Relaxed structures: Pb2CoWO6

In Pb2CoWO6, one Co atom in 4 was replaced by Cr, Fe or Ga. All runs used one cell of 40 atoms, in which the atoms and the lattice relaxed.

Pb2CoWO6 (C2/m), spin-polarized, not the ground state, relaxed in r2SCAN:
{"group": "C2/m", "cell": {"a": 9.728, "b": 5.632, "c": 5.693, "beta": 125.6}, "sites": [["Co", "2a", 0, 0, 0], ["O", "4i", 0.2394, 0.5, 0.7944], ["O", "8j", 0.0316, 0.2591, 0.2939], ["Pb", "4i", 0.2493, 0.5, 0.2587], ["W", "2d", 0, 0.5, 0.5]]}

Cr substituting for Co in Pb2CoWO6 (C2/m), 1 in 4, spin-polarized, not the ground state, relaxed in r2SCAN:
{"group": "C2/m", "cell": {"a": 11.268, "b": 11.182, "c": 9.769, "beta": 125.08}, "sites": [["Co", "2b", 0, 0.5, 0], ["Co", "4h", 0, 0.2496, 0.5], ["Cr", "2a", 0, 0, 0], ["O", "4i", 0.0978, 0, 0.2472], ["O", "4i", 0.1096, 0.5, 0.2695], ["O", "8j", 0.1072, 0.2505, 0.7635], ["O", "8j", 0.1396, 0.1261, 0.0263], ["O", "8j", 0.1399, 0.1215, 0.5178], ["O", "8j", 0.1446, 0.3712, 0.0275], ["O", "8j", 0.1481, 0.3794, 0.5363], ["Pb", "4i", 0.1266, 0, 0.7506], ["Pb", "4i", 0.1278, 0.5, 0.7476], ["Pb", "8j", 0.1291, 0.2488, 0.2514], ["W", "4e", 0.25, 0.25, 0], ["W", "4i", 0.2497, 0, 0.4998]]}

Cr substituting for Co in Pb2CoWO6 (C2/m), 1 in 4, spin-polarized, not the ground state, relaxed in PBEsol:
{"group": "C2/m", "cell": {"a": 11.238, "b": 11.13, "c": 9.658, "beta": 125.49}, "sites": [["Co", "2b", 0, 0.5, 0], ["Co", "4h", 0, 0.2502, 0.5], ["Cr", "2a", 0, 0, 0], ["O", "4i", 0.1014, 0, 0.2482], ["O", "4i", 0.1064, 0.5, 0.2611], ["O", "8j", 0.1055, 0.2527, 0.7591], ["O", "8j", 0.1376, 0.1256, 0.0232], ["O", "8j", 0.1401, 0.1218, 0.521], ["O", "8j", 0.1443, 0.3782, 0.5295], ["O", "8j", 0.1446, 0.3719, 0.0286], ["Pb", "4i", 0.1248, 0.5, 0.7473], ["Pb", "4i", 0.1281, 0, 0.7478], ["Pb", "8j", 0.1281, 0.2526, 0.2519], ["W", "4e", 0.25, 0.25, 0], ["W", "4i", 0.2487, 0, 0.4972]]}

Fe substituting for Co in Pb2CoWO6 (C2/m), 1 in 4, spin-polarized, not the ground state, relaxed in r2SCAN:
{"group": "C2/m", "cell": {"a": 11.436, "b": 11.292, "c": 9.699, "beta": 125.78}, "sites": [["Co", "2b", 0, 0.5, 0], ["Co", "4h", 0, 0.25, 0.5], ["Fe", "2a", 0, 0, 0], ["O", "4i", 0.1004, 0, 0.2567], ["O", "4i", 0.1019, 0.5, 0.2603], ["O", "8j", 0.1027, 0.2507, 0.7603], ["O", "8j", 0.1471, 0.1299, 0.032], ["O", "8j", 0.1477, 0.1205, 0.5309], ["O", "8j", 0.1485, 0.3797, 0.5334], ["O", "8j", 0.1489, 0.3716, 0.0334], ["Pb", "4i", 0.1279, 0.5, 0.7515], ["Pb", "4i", 0.1312, 0, 0.7506], ["Pb", "8j", 0.1309, 0.2499, 0.2502], ["W", "4e", 0.25, 0.25, 0], ["W", "4i", 0.2498, 0.5, 0.5004]]}

Fe substituting for Co in Pb2CoWO6 (C2/m), 1 in 4, spin-polarized, not the ground state, relaxed in PBEsol:
{"group": "C2/m", "cell": {"a": 11.299, "b": 11.173, "c": 9.664, "beta": 125.64}, "sites": [["Co", "2b", 0, 0.5, 0], ["Co", "4h", 0, 0.2501, 0.5], ["Fe", "2a", 0, 0, 0], ["O", "4i", 0.1014, 0, 0.256], ["O", "4i", 0.103, 0.5, 0.2577], ["O", "8j", 0.1031, 0.2508, 0.7584], ["O", "8j", 0.143, 0.1277, 0.0287], ["O", "8j", 0.1439, 0.1217, 0.5278], ["O", "8j", 0.1446, 0.3783, 0.529], ["O", "8j", 0.145, 0.3717, 0.029], ["Pb", "4i", 0.126, 0.5, 0.7489], ["Pb", "4i", 0.1283, 0, 0.7473], ["Pb", "8j", 0.1287, 0.2523, 0.2513], ["W", "4e", 0.25, 0.25, 0], ["W", "4i", 0.2498, 0.5, 0.5006]]}

Ga substituting for Co in Pb2CoWO6 (C2/m), 1 in 4, spin-polarized, not the ground state, relaxed in r2SCAN:
{"group": "C2/m", "cell": {"a": 11.329, "b": 11.224, "c": 9.741, "beta": 125.34}, "sites": [["Co", "2b", 0, 0.5, 0], ["Co", "4h", 0, 0.249, 0.5], ["Ga", "2a", 0, 0, 0], ["O", "4i", 0.0939, 0, 0.243], ["O", "4i", 0.1085, 0.5, 0.2657], ["O", "8j", 0.1067, 0.2479, 0.7625], ["O", "8j", 0.1401, 0.121, 0.5162], ["O", "8j", 0.1417, 0.1268, 0.0307], ["O", "8j", 0.1454, 0.3708, 0.0252], ["O", "8j", 0.1497, 0.3801, 0.5379], ["Pb", "4i", 0.1237, 0, 0.7494], ["Pb", "4i", 0.1301, 0.5, 0.749], ["Pb", "8j", 0.1296, 0.2446, 0.252], ["W", "4e", 0.25, 0.25, 0], ["W", "4i", 0.2477, 0.5, 0.4955]]}

Ga substituting for Co in Pb2CoWO6 (C2/m), 1 in 4, spin-polarized, not the ground state, relaxed in PBEsol:
{"group": "C2/m", "cell": {"a": 11.286, "b": 11.162, "c": 9.655, "beta": 125.61}, "sites": [["Co", "2b", 0, 0.5, 0], ["Co", "4h", 0, 0.2491, 0.5], ["Ga", "2a", 0, 0, 0], ["O", "4i", 0.0965, 0, 0.2469], ["O", "4i", 0.1061, 0.5, 0.2599], ["O", "8j", 0.1043, 0.2494, 0.7593], ["O", "8j", 0.1405, 0.1218, 0.5199], ["O", "8j", 0.1415, 0.1264, 0.0302], ["O", "8j", 0.1449, 0.3715, 0.0271], ["O", "8j", 0.1467, 0.379, 0.5335], ["Pb", "4i", 0.1252, 0, 0.7474], ["Pb", "4i", 0.128, 0.5, 0.7476], ["Pb", "8j", 0.1288, 0.2484, 0.2521], ["W", "4e", 0.25, 0.25, 0], ["W", "4i", 0.2484, 0.5, 0.497]]}
